Trigonal W2GaC from first principles

This crystal was built from V2GaC (R-3m) by replacing V by Nb, then replacing Nb by W.

Structure relaxed by r2SCAN in our DFT code. Also run on that structure: RPA@r2SCAN (VASP). Relaxed separately: the hybrid HSE06 (our DFT code) and PBEsol (our DFT code).

Computing times, on virtual CPUs of a shared AMD EPYC server
Method | k-points | One run
r2SCAN (our DFT code) | 15×15×15 | 62 s on 1 CPU
PBEsol (our DFT code) | 15×15×15 | 38 s on 1 CPU
MS2 (VASP) | 15×15×15 | not given
r2SCAN-L (VASP) | 15×15×15 | not given
HSE12s (our DFT code) | 12×12×12 | 34 s on 8 CPUs
HSE06 (our DFT code) | 12×12×12 | 76 s on 8 CPUs
RPA@r2SCAN (VASP) | n/a | not given
One run is the wall time to compute the 4-atom cell from scratch, at fixed geometry with those k-points, plus any analysis of its bands, orbitals and charges, which differs between methods. The RPA's time for a cell covers about twenty starts of its program, on the primitive cell and several k-meshes, which count as one run.

A machine-learned potential finds that this structure, once disturbed, distorts and gains at least 15 meV per atom. The formation energy's elemental references include diamond-cubic C. The RPA's numerical error is about 5 meV per atom in a crystal with a clear gap and 15 in one without, or at times three times that, so it doesn't resolve smaller differences. The Fermi velocity is from interpolated bands, which at times puts it 10 to 20% too low. HSE06 tends to make a metal's bands too wide and its moments too large, so a GGA is often nearer to measurement. The density of states is a broadened average over interpolated bands, and can be 20% or more from the value at the Fermi level itself.

The crystal is trigonal (R-3m). Its primitive cell in extended XYZ format, in Å:
4
Lattice="2.9095 0 0 -1.4547 -2.5197 0 0 1.6798 -7.1531" pbc="T T T"
C 1.455 0.84 -3.577
W 1.455 -0.84 -2.249
W 0 0 -4.904
Ga 0 0 0

Property | r2SCAN | HSE06 | PBEsol | RPA@r2SCAN
Formation energy (eV/atom) | 0.161 | 0.180 | 0.097 | 0.129
Volume per atom (Å³) | 13.11 | 13.14 | 13.04 | n/a
Density of states at E_F (states/eV per atom) | 0.73 | 0.63 | 0.86 | n/a
Highest phonon at Γ (cm⁻¹) | n/a | 696 | 696 | n/a
Mean Fermi velocity (10⁵ m/s) | 3.7 | 4.5 | 3.9 | n/a

It has no band gap in r2SCAN, and the states at the Fermi level are mainly W d. It has none in HSE12s or HSE06 either. The machine-learned potential SevenNet-0 disagrees on the formation energy, giving −0.067 eV/atom.

At 0 K, r2SCAN finds it unstable against strain. In r2SCAN it is unstable against its elements.